Relaxed structures: ZnS

Biaxial strain was applied to ZnS in the (001) plane. Positive strain is tensile. The atoms and the rest of the lattice relaxed, so that the only stress is the imposed one.

ZnS (Fm-3m), relaxed in LDA (GPAW):
{"group": "Fm-3m", "cell": {"a": 4.958}, "sites": [["S", "4b", 0, 0, 0.5], ["Zn", "4a", 0, 0, 0]]}

ZnS (Fm-3m), relaxed in BEEF-vdW (VASP):
{"group": "Fm-3m", "cell": {"a": 5.139}, "sites": [["S", "4b", 0, 0, 0.5], ["Zn", "4a", 0, 0, 0]]}

ZnS (Fm-3m), -0.8% biaxial strain in the (001) plane, relaxed in r2SCAN (VASP):
{"group": "I4/mmm", "cell": {"a": 3.552, "c": 5.102}, "sites": [["S", "2b", 0, 0, 0.5], ["Zn", "2a", 0, 0, 0]]}

ZnS (Fm-3m), -0.8% biaxial strain in the (001) plane, relaxed in PBEsol (VASP):
{"group": "I4/mmm", "cell": {"a": 3.522, "c": 5.058}, "sites": [["S", "2b", 0, 0, 0.5], ["Zn", "2a", 0, 0, 0]]}

ZnS (Fm-3m), -0.8% biaxial strain in the (001) plane, relaxed in LDA (GPAW):
{"group": "I4/mmm", "cell": {"a": 3.477, "c": 4.997}, "sites": [["S", "2b", 0, 0, 0.5], ["Zn", "2a", 0, 0, 0]]}

ZnS (Fm-3m), -0.8% biaxial strain in the (001) plane, relaxed in r2SCAN+D3(BJ) (GPAW):
{"group": "I4/mmm", "cell": {"a": 3.527, "c": 5.065}, "sites": [["S", "2b", 0, 0, 0.5], ["Zn", "2a", 0, 0, 0]]}

ZnS (Fm-3m), -1.6% biaxial strain in the (001) plane, relaxed in r2SCAN (VASP):
{"group": "I4/mmm", "cell": {"a": 3.523, "c": 5.141}, "sites": [["S", "2b", 0, 0, 0.5], ["Zn", "2a", 0, 0, 0]]}

ZnS (Fm-3m), -1.6% biaxial strain in the (001) plane, relaxed in PBEsol (VASP):
{"group": "I4/mmm", "cell": {"a": 3.494, "c": 5.097}, "sites": [["S", "2b", 0, 0, 0.5], ["Zn", "2a", 0, 0, 0]]}

ZnS (Fm-3m), -1.6% biaxial strain in the (001) plane, relaxed in LDA (GPAW):
{"group": "I4/mmm", "cell": {"a": 3.449, "c": 5.036}, "sites": [["S", "2b", 0, 0, 0.5], ["Zn", "2a", 0, 0, 0]]}

ZnS (Fm-3m), -1.6% biaxial strain in the (001) plane, relaxed in r2SCAN+D3(BJ) (GPAW):
{"group": "I4/mmm", "cell": {"a": 3.499, "c": 5.102}, "sites": [["S", "2b", 0, 0, 0.5], ["Zn", "2a", 0, 0, 0]]}

ZnS (Fm-3m), -2.4% biaxial strain in the (001) plane, relaxed in r2SCAN (VASP):
{"group": "I4/mmm", "cell": {"a": 3.494, "c": 5.179}, "sites": [["S", "2b", 0, 0, 0.5], ["Zn", "2a", 0, 0, 0]]}

ZnS (Fm-3m), -2.4% biaxial strain in the (001) plane, relaxed in PBEsol (VASP):
{"group": "I4/mmm", "cell": {"a": 3.465, "c": 5.137}, "sites": [["S", "2b", 0, 0, 0.5], ["Zn", "2a", 0, 0, 0]]}

ZnS (Fm-3m), -2.4% biaxial strain in the (001) plane, relaxed in LDA (GPAW):
{"group": "I4/mmm", "cell": {"a": 3.421, "c": 5.073}, "sites": [["S", "2b", 0, 0, 0.5], ["Zn", "2a", 0, 0, 0]]}

ZnS (Fm-3m), -2.4% biaxial strain in the (001) plane, relaxed in BEEF-vdW (VASP):
{"group": "I4/mmm", "cell": {"a": 3.546, "c": 5.271}, "sites": [["S", "2b", 0, 0, 0.5], ["Zn", "2a", 0, 0, 0]]}

ZnS (Fm-3m), -2.4% biaxial strain in the (001) plane, relaxed in r2SCAN+D3(BJ) (GPAW):
{"group": "I4/mmm", "cell": {"a": 3.47, "c": 5.141}, "sites": [["S", "2b", 0, 0, 0.5], ["Zn", "2a", 0, 0, 0]]}

ZnS (Fm-3m), -2.4% biaxial strain in the (001) plane, other dimensions held, relaxed in r2SCAN (VASP):
{"group": "I4/mmm", "cell": {"a": 3.494, "c": 5.063}, "sites": [["S", "2b", 0, 0, 0.5], ["Zn", "2a", 0, 0, 0]]}

ZnS (Fm-3m), -2.4% biaxial strain in the (001) plane, other dimensions held, relaxed in PBEsol (VASP):
{"group": "I4/mmm", "cell": {"a": 3.465, "c": 5.021}, "sites": [["S", "2b", 0, 0, 0.5], ["Zn", "2a", 0, 0, 0]]}

ZnS (Fm-3m), -2.4% biaxial strain in the (001) plane, other dimensions held, relaxed in LDA (GPAW):
{"group": "I4/mmm", "cell": {"a": 3.421, "c": 4.958}, "sites": [["S", "2b", 0, 0, 0.5], ["Zn", "2a", 0, 0, 0]]}

ZnS (Fm-3m), -2.4% biaxial strain in the (001) plane, other dimensions held, relaxed in r2SCAN+D3(BJ) (GPAW):
{"group": "I4/mmm", "cell": {"a": 3.47, "c": 5.029}, "sites": [["S", "2b", 0, 0, 0.5], ["Zn", "2a", 0, 0, 0]]}
